Relaxed structures: CoSi

The amount of Au in CoSi was varied, by putting it in place of one Co atom in cells of 54, 32 and 16 atoms. In each cell the atoms and the lattice relaxed.

CoSi (Pm-3m), spin-polarized, relaxed in MS0 (VASP):
{"group": "Pm-3m", "cell": {"a": 2.765}, "sites": [["Co", "1a", 0, 0, 0], ["Si", "1b", 0.5, 0.5, 0.5]]}

CoSi (Pm-3m), spin-polarized, relaxed in LAK (VASP):
{"group": "Pm-3m", "cell": {"a": 2.787}, "sites": [["Co", "1a", 0, 0, 0], ["Si", "1b", 0.5, 0.5, 0.5]]}

CoSi (Pm-3m), spin-polarized, relaxed in mBEEF (VASP):
{"group": "Pm-3m", "cell": {"a": 2.749}, "sites": [["Co", "1a", 0, 0, 0], ["Si", "1b", 0.5, 0.5, 0.5]]}

Au substituting for Co in CoSi (Pm-3m), 3.7% Au, spin-polarized, relaxed in r2SCAN (our DFT code):
{"group": "Pm-3m", "cell": {"a": 8.345}, "sites": [["Au", "1a", 0, 0, 0], ["Co", "6e", 0, 0, 0.3378], ["Co", "8g", 0.3357, 0.3357, 0.3357], ["Co", "12i", 0, 0.3351, 0.3351], ["Si", "1b", 0.5, 0.5, 0.5], ["Si", "6f", 0.1672, 0.5, 0.5], ["Si", "8g", 0.1752, 0.1752, 0.1752], ["Si", "12j", 0.1657, 0.1657, 0.5]]}

Au substituting for Co in CoSi (Pm-3m), 3.7% Au, spin-polarized, relaxed in PBEsol (our DFT code):
{"group": "Pm-3m", "cell": {"a": 8.307}, "sites": [["Au", "1a", 0, 0, 0], ["Co", "6e", 0, 0, 0.3373], ["Co", "8g", 0.3375, 0.3375, 0.3375], ["Co", "12i", 0, 0.3339, 0.3339], ["Si", "1b", 0.5, 0.5, 0.5], ["Si", "6f", 0.1662, 0.5, 0.5], ["Si", "8g", 0.177, 0.177, 0.177], ["Si", "12j", 0.1671, 0.1671, 0.5]]}

Au substituting for Co in CoSi (Pm-3m), 6.25% Au, spin-polarized, relaxed in r2SCAN (our DFT code):
{"group": "Fm-3m", "cell": {"a": 11.175}, "sites": [["Au", "4a", 0, 0, 0], ["Co", "4b", 0, 0, 0.5], ["Co", "8c", 0.25, 0.25, 0.25], ["Co", "24d", 0, 0.25, 0.25], ["Co", "24e", 0, 0, 0.2545], ["Si", "32f", 0.1233, 0.1233, 0.3767], ["Si", "32f", 0.1306, 0.1306, 0.1306]]}

Au substituting for Co in CoSi (Pm-3m), 6.25% Au, spin-polarized, relaxed in PBEsol (our DFT code):
{"group": "Fm-3m", "cell": {"a": 11.134}, "sites": [["Au", "4a", 0, 0, 0], ["Co", "4b", 0, 0, 0.5], ["Co", "8c", 0.25, 0.25, 0.25], ["Co", "24d", 0, 0.25, 0.25], ["Co", "24e", 0, 0, 0.2541], ["Si", "32f", 0.124, 0.124, 0.376], ["Si", "32f", 0.1315, 0.1315, 0.1315]]}

Au substituting for Co in CoSi (Pm-3m), 12.5% Au, spin-polarized, relaxed in r2SCAN (our DFT code):
{"group": "Pm-3m", "cell": {"a": 5.638}, "sites": [["Au", "1a", 0, 0, 0], ["Co", "1b", 0.5, 0.5, 0.5], ["Co", "3c", 0, 0.5, 0.5], ["Co", "3d", 0, 0, 0.5], ["Si", "8g", 0.2616, 0.2616, 0.2616]]}

Au substituting for Co in CoSi (Pm-3m), 12.5% Au, spin-polarized, relaxed in PBEsol (our DFT code):
{"group": "Pm-3m", "cell": {"a": 5.623}, "sites": [["Au", "1a", 0, 0, 0], ["Co", "1b", 0.5, 0.5, 0.5], ["Co", "3c", 0, 0.5, 0.5], ["Co", "3d", 0, 0, 0.5], ["Si", "8g", 0.2615, 0.2615, 0.2615]]}

Au substituting for Co in CoSi (Pm-3m), 12.5% Au, spin-polarized, relaxed in LDA (VASP) (doubtful):
{"group": "Pm-3m", "cell": {"a": 5.59}, "sites": [["Au", "1a", 0, 0, 0], ["Co", "1b", 0.5, 0.5, 0.5], ["Co", "3c", 0, 0.5, 0.5], ["Co", "3d", 0, 0, 0.5], ["Si", "8g", 0.2616, 0.2616, 0.2616]]}

Au substituting for Co in CoSi (Pm-3m), 12.5% Au, spin-polarized, relaxed in mBEEF (VASP):
{"group": "Pm-3m", "cell": {"a": 5.603}, "sites": [["Au", "1a", 0, 0, 0], ["Co", "1b", 0.5, 0.5, 0.5], ["Co", "3c", 0, 0.5, 0.5], ["Co", "3d", 0, 0, 0.5], ["Si", "8g", 0.2616, 0.2616, 0.2616]]}
